Sr2Se5S (P1)

Sr2Se5S was modelled from BaSe3 (Pc) by replacing Ba by Sr, then replacing 16.7% of the Se by S in an ordered pattern.

Method
r2SCAN: meta-GGA DFT (our DFT code), gave the structure
HSE06: hybrid DFT (our DFT code), at the r2SCAN geometry
PBEsol: plane-wave DFT (our DFT code), relaxed for itself

Computing times, on virtual CPUs of a shared AMD EPYC server
Method | k-points | One run
r2SCAN (our DFT code) | 7×4×5 | 3.8 min on 1 CPU
PBEsol (our DFT code) | 7×4×5 | 95 s on 1 CPU
mTASK (VASP) | 7×4×5 | not given
HSE06 (our DFT code) | 4×2×3 | 94 s on 1 CPU
Hartree-Fock (our DFT code) | 4×2×3 | 5.7 min on 1 CPU
One run is the wall time to compute the 8-atom cell from scratch, at fixed geometry with those k-points, plus any analysis of its bands, orbitals and charges, which differs between methods.

The formation energy's elemental references include the S8 molecule.

Structure
The crystal is triclinic (P1). Its primitive cell in POSCAR format:
Sr2Se5S
1.0
5.3456 0.0265 0.2392
0.0387 7.3796 -0.0213
-4.7985 -0.0413 5.5878
S Se Sr
1 5 2
Direct
0.0096 0.2108 0.5291
0.0022 0.7925 0.0392
0.3866 0.1075 0.5088
0.4091 0.8928 0.0212
0.7194 0.3963 0.225
0.7041 0.5976 0.7111
0.0283 0.242 0.9907
0.0295 0.7606 0.5057

Stability
At 0 K, r2SCAN finds no imaginary vibration at the zone centre. Its r2SCAN energy of mixing from SrSe3 and SrS3 in the Pc structure is +20 meV/atom.

Properties
Band gap (eV): r2SCAN gives 0.87, HSE06 gives 1.46, PBEsol gives 0.40
Formation energy (eV/atom): r2SCAN gives −1.138, PBEsol gives −0.983
Volume per atom (Å³): r2SCAN gives 28.61, PBEsol gives 26.97
Bulk modulus (GPa): PBEsol gives 33
Harmonic-mean hole mass (m_e): r2SCAN gives 0.60, PBEsol gives 0.20

In r2SCAN the valence edge is mainly Se p; the conduction edge is mainly Se p. Hartree-Fock typically makes a semiconductor's gap 5.9 eV too wide. Hartree-Fock in our DFT code disagrees on the band gap, giving 7.56 eV.